Relaxed structures: In4Sb3N

In In4Sb3N, a fraction x of the In atoms was replaced by Al. Every composition used one cell of 8 atoms with 4 of these sites, and the atoms and the lattice relaxed.

AlIn3Sb3N (R3m), relaxed in PBE (Quantum ESPRESSO):
{"group": "R3m", "cell": {"a": 8.606, "c": 10.579}, "sites": [["Al", "3a", 0, 0, 0.9311], ["In", "9b", 0.185, 0.37, 0.3557], ["N", "3a", 0, 0, 0.7517], ["Sb", "9b", 0.0408, 0.5204, 0.7501]]}

Al4Sb3N (P-43m), relaxed in PBE (Quantum ESPRESSO):
{"group": "P-43m", "cell": {"a": 5.731}, "sites": [["Al", "4e", 0.2967, 0.2967, 0.7033], ["N", "1b", 0.5, 0.5, 0.5], ["Sb", "3d", 0, 0, 0.5]]}
